Ti3Ru2Ir (I4/mmm)

Ti3Ru2Ir was built from Ti3Ru2Ir (P4/mmm) by rearranging the Ru and Ir atoms into a pattern of space group I4/mmm.

How was it computed?
The geometry is from r2SCAN (VASP, 450 eV cutoff) under symmetry constraints. Single-point runs followed with OFR2 (VASP). Values from PBEsol (VASP) and the machine-learned potential PET-MAD-S 1.6 follow a separate relaxation.

Computing times, on virtual CPUs of a shared Intel Xeon server
Method | k-points | One run
r2SCAN (VASP) | 7×7×7 | not given
r2SCAN (GPAW) | 7×7×7 | 17 min on 8 CPUs
PBEsol (VASP) | 7×7×7 | not given
OFR2 (VASP) | 7×7×7 | not given
rSCAN (VASP) | 7×7×7 | not given
PET-MAD-S 1.6 | n/a | under 1 s on 1 CPU
One run is the wall time to compute the 12-atom cell from scratch, at fixed geometry with those k-points, plus any analysis of its bands, orbitals and charges, which differs between methods.

OFR2 is an orbital-free form of r2SCAN, made for metals, which takes the density's Laplacian in place of the kinetic energy density. The density of states is a broadened average over interpolated bands, and can be 20% or more from the value at the Fermi level itself.

Where are the atoms?
data_Ti3Ru2Ir
_symmetry_space_group_name_H-M 'I4/mmm'
_symmetry_Int_Tables_number 139
_cell_length_a 4.351
_cell_length_b 4.351
_cell_length_c 18.468
_cell_angle_alpha 90
_cell_angle_beta 90
_cell_angle_gamma 90
loop_
_atom_site_label
_atom_site_fract_x
_atom_site_fract_y
_atom_site_fract_z
Ti1 0 0.5 0.0818
Ti2 0 0.5 0.25
Ru1 0 0 0.5
Ru2 0 0 0
Ru3 0 0 0.1669
Ir1 0 0 0.3334

What is known of its stability?
At 0 K, PET-MAD-S 1.6 finds no imaginary vibration in a supercell of 48 atoms.

What does the calculation predict?
Property | Method and value
Formation energy (eV/atom) | r2SCAN gives −0.882, PBEsol gives −0.786, PET-MAD-S 1.6 gives −0.897
Volume per atom (Å³) | r2SCAN gives 14.57, PBEsol gives 14.23, PET-MAD-S 1.6 gives 14.75
Bulk modulus (GPa) | PET-MAD-S 1.6 gives 165
Density of states within 0.4 eV of E_F (states/eV per atom) | r2SCAN gives 0.87, PBEsol gives 0.90, OFR2 gives 0.94

It has no band gap in r2SCAN, and the states at the Fermi level are mainly Ti d and Ru d.